Relaxed structures: GaAl2Sb3

In GaAl2Sb3, one Sb atom in 15 (next to 2 Al and 2 Ga) was replaced by Si, Se or Sn. All runs used one cell of 30 atoms, in which the atoms and the lattice relaxed.

GaAl2Sb3 (Cm), relaxed in PBE (VASP):
{"group": "Cm", "cell": {"a": 7.615, "b": 13.225, "c": 4.4, "beta": 125.29}, "sites": [["Al", "4b", 0.0002, 0.3334, 0.0002], ["Ga", "2a", 0.0002, 0, 0.0004], ["Sb", "2a", 0.2502, 0.5, 0.2502], ["Sb", "4b", 0.2496, 0.1664, 0.2495]]}

Si substituting for Sb (next to 2 Al and 2 Ga) in GaAl2Sb3 (Cm), 1 in 15, relaxed in PBE (VASP):
30
Lattice="-6.566 -6.5779 -3.0906 -6.566 6.5779 -3.0906 8.7436 0 -6.1575" pbc="T T T"
Al -2.203 -2.186 -9.258
Al -2.203 2.186 -9.258
Al 2.174 -2.193 -9.246
Al 2.174 2.193 -9.246
Sb -2.188 -4.421 -7.754
Sb -2.188 4.421 -7.754
Sb 2.17 -4.419 -7.733
Sb -6.582 0 -7.718
Sb -2.182 0 -7.693
Sb 2.234 0 -7.689
Sb 2.17 4.419 -7.733
Ga 4.558 0 -6.299
Al -4.367 -4.398 -6.171
Al -0.019 -4.369 -6.17
Ga -8.78 0 -6.17
Ga -4.39 0 -6.154
Al -4.367 4.398 -6.171
Al -0.019 4.369 -6.17
Ga 0.029 0 -6.146
Sb -8.755 -2.219 -4.653
Sb -8.755 2.219 -4.653
Sb -4.347 -2.19 -4.611
Sb -0.025 -2.182 -4.59
Sb -4.347 2.19 -4.611
Sb -0.025 2.182 -4.59
Al -2.198 -2.036 -2.968
Al -2.198 2.036 -2.968
Si -2.183 0 -1.555
Sb 2.137 0 -1.507
Ga -0.207 0 -0.12

Se substituting for Sb (next to 2 Al and 2 Ga) in GaAl2Sb3 (Cm), 1 in 15, relaxed in PBE (VASP):
30
Lattice="-6.6407 -6.5914 -3.1293 -6.6407 6.5914 -3.1293 8.8223 0 -6.1907" pbc="T T T"
Al -2.253 -2.175 -9.358
Al -2.253 2.175 -9.358
Sb -2.213 -4.378 -7.802
Sb 2.152 -4.382 -7.762
Sb -6.661 0 -7.782
Sb -2.214 0 -7.778
Sb 2.197 0 -7.795
Sb -2.213 4.378 -7.802
Sb 2.152 4.382 -7.762
Ga -4.438 0 -6.252
Al -4.414 -4.392 -6.233
Al -0.045 -4.382 -6.191
Ga -8.87 0 -6.245
Ga 0.002 0 -6.217
Ga 4.376 0 -6.219
Al -4.414 4.392 -6.233
Al -0.045 4.382 -6.191
Sb -8.856 -2.232 -4.691
Sb -4.408 -2.177 -4.667
Sb -8.856 2.232 -4.691
Sb -4.408 2.177 -4.667
Sb -0.011 -2.174 -4.624
Sb -0.011 2.174 -4.624
Al -6.641 -2.205 -3.15
Al -6.641 2.205 -3.15
Al -2.226 -2.111 -3.078
Al -2.226 2.111 -3.078
Se -2.221 0 -1.587
Sb 2.212 0 -1.556
Ga -0.004 0 -0.007

Sn substituting for Sb (next to 2 Al and 2 Ga) in GaAl2Sb3 (Cm), 1 in 15, relaxed in PBE (VASP):
30
Lattice="-6.6086 -6.6217 -3.1103 -6.6086 6.6217 -3.1103 8.7998 0 -6.1959" pbc="T T T"
Al -2.207 -2.218 -9.297
Al 2.186 -2.207 -9.295
Al -2.207 2.218 -9.297
Al 2.186 2.207 -9.295
Sb -2.212 -4.436 -7.757
Sb 2.214 -4.428 -7.758
Sb -6.607 0 -7.76
Sb -2.219 0 -7.758
Sb -2.212 4.436 -7.757
Sb 2.214 4.428 -7.758
Sb -11.012 0 -7.743
Sb 2.194 0 -7.735
Al -4.423 -4.428 -6.21
Al 0.004 -4.421 -6.215
Ga -8.805 0 -6.206
Ga -4.411 0 -6.194
Ga -0.022 0 -6.203
Ga 4.442 0 -6.238
Al -4.423 4.428 -6.21
Al 0.004 4.421 -6.215
Sb -8.81 -2.201 -4.669
Sb -4.412 -2.215 -4.665
Sb -0.011 -2.207 -4.664
Sb -8.81 2.201 -4.669
Sb -4.412 2.215 -4.665
Sb -0.011 2.207 -4.664
Al -2.215 -2.202 -3.094
Al -2.215 2.202 -3.094
Sn -2.194 0 -1.584
Ga -0.054 0 -0.032
